Relaxed structures: MoNi2Si3

In MoNi2Si3, a fraction x of the Ni atoms was replaced by Co. Every composition used one cell of 12 atoms with 4 of these sites, and the atoms and the lattice relaxed.

MoNi2Si3 (R3m), relaxed in PBEsol (VASP):
{"group": "R3m", "cell": {"a": 3.742, "c": 20.087}, "sites": [["Mo", "3a", 0, 0, 0.3786], ["Ni", "3a", 0, 0, 0.5064], ["Ni", "3a", 0, 0, 0.9912], ["Si", "3a", 0, 0, 0.1207], ["Si", "3a", 0, 0, 0.6243], ["Si", "3a", 0, 0, 0.8783]]}

Mo2CoNi3Si6 (Pm), relaxed in PBEsol (VASP):
{"group": "Pm", "cell": {"a": 6.532, "b": 3.772, "c": 6.92, "beta": 108.34}, "sites": [["Co", "1a", 0.0021, 0, 0.0052], ["Mo", "1a", 0.6246, 0, 0.8713], ["Mo", "1b", 0.1235, 0.5, 0.8712], ["Ni", "1a", 0.4932, 0, 0.4854], ["Ni", "1b", 0.508, 0.5, 0.0259], ["Ni", "1b", 0.9967, 0.5, 0.4854], ["Si", "1a", 0.119, 0, 0.3576], ["Si", "1a", 0.3745, 0, 0.1278], ["Si", "1a", 0.8775, 0, 0.6311], ["Si", "1b", 0.3799, 0.5, 0.6403], ["Si", "1b", 0.6239, 0.5, 0.3722], ["Si", "1b", 0.8771, 0.5, 0.1266]]}

MoCoNiSi3 (Pm), relaxed in PBEsol (VASP):
{"group": "Pm", "cell": {"a": 6.563, "b": 3.782, "c": 6.834, "beta": 108.78}, "sites": [["Co", "1b", 0.502, 0.5, 0.0022], ["Co", "1b", 0.9967, 0.5, 0.4949], ["Mo", "1a", 0.6239, 0, 0.8727], ["Mo", "1b", 0.1258, 0.5, 0.8712], ["Ni", "1a", 0.0062, 0, 0.0171], ["Ni", "1a", 0.4951, 0, 0.4855], ["Si", "1a", 0.1192, 0, 0.3769], ["Si", "1a", 0.3769, 0, 0.1275], ["Si", "1a", 0.8747, 0, 0.6301], ["Si", "1b", 0.3756, 0.5, 0.6253], ["Si", "1b", 0.6258, 0.5, 0.3634], ["Si", "1b", 0.8781, 0.5, 0.1332]]}

Mo2Co3NiSi6 (Pm), relaxed in PBEsol (VASP):
{"group": "Pm", "cell": {"a": 6.587, "b": 3.804, "c": 6.746, "beta": 109.01}, "sites": [["Co", "1a", 0, 0, 0.0013], ["Co", "1b", 0.5012, 0.5, 0.0035], ["Co", "1b", 0.9999, 0.5, 0.498], ["Mo", "1a", 0.627, 0, 0.878], ["Mo", "1b", 0.1242, 0.5, 0.8763], ["Ni", "1a", 0.497, 0, 0.4917], ["Si", "1a", 0.1187, 0, 0.3707], ["Si", "1a", 0.3752, 0, 0.1286], ["Si", "1a", 0.8757, 0, 0.6235], ["Si", "1b", 0.3746, 0.5, 0.626], ["Si", "1b", 0.628, 0.5, 0.3692], ["Si", "1b", 0.8785, 0.5, 0.1332]]}

MoCo2Si3 (R3m), relaxed in r2SCAN (VASP):
{"group": "R3m", "cell": {"a": 3.81, "c": 19.003}, "sites": [["Co", "3a", 0, 0, 0.0004], ["Co", "3a", 0, 0, 0.5001], ["Mo", "3a", 0, 0, 0.3749], ["Si", "3a", 0, 0, 0.128], ["Si", "3a", 0, 0, 0.6211], ["Si", "3a", 0, 0, 0.8755]]}
